Relaxed structures: HfO2

Biaxial strain was applied to HfO2 in the (001) plane. Positive strain is tensile. The atoms and the rest of the lattice relaxed, so that the only stress is the imposed one.

HfO2 (Pbca), +0.8% biaxial strain in the (001) plane, relaxed in PBE (VASP):
{"group": "Pbca", "cell": {"a": 5.214, "b": 5.359, "c": 10.128}, "sites": [["Hf", "8c", 0.0425, 0.6561, 0.8619], ["O", "8c", 0.1749, 0.1604, 0.4682], ["O", "8c", 0.248, 0.0883, 0.2241]]}

HfO2 (Pbca), +1.6% biaxial strain in the (001) plane, relaxed in PBE (VASP):
{"group": "Pbca", "cell": {"a": 5.256, "b": 5.402, "c": 10.074}, "sites": [["Hf", "8c", 0.0435, 0.6562, 0.8617], ["O", "8c", 0.1747, 0.1596, 0.4683], ["O", "8c", 0.2488, 0.0872, 0.2239]]}

HfO2 (Pbca), +2.4% biaxial strain in the (001) plane, relaxed in PBE (VASP):
{"group": "Pbca", "cell": {"a": 5.297, "b": 5.444, "c": 10.022}, "sites": [["Hf", "8c", 0.0446, 0.6562, 0.8616], ["O", "8c", 0.1741, 0.1592, 0.4685], ["O", "8c", 0.2499, 0.5861, 0.2239]]}

HfO2 (Pbca), +2.4% biaxial strain in the (001) plane, other dimensions held, relaxed in PBE (VASP):
{"group": "Pbca", "cell": {"a": 5.297, "b": 5.444, "c": 10.182}, "sites": [["Hf", "8c", 0.0443, 0.6536, 0.8622], ["O", "8c", 0.1758, 0.1576, 0.4691], ["O", "8c", 0.2482, 0.5884, 0.2258]]}
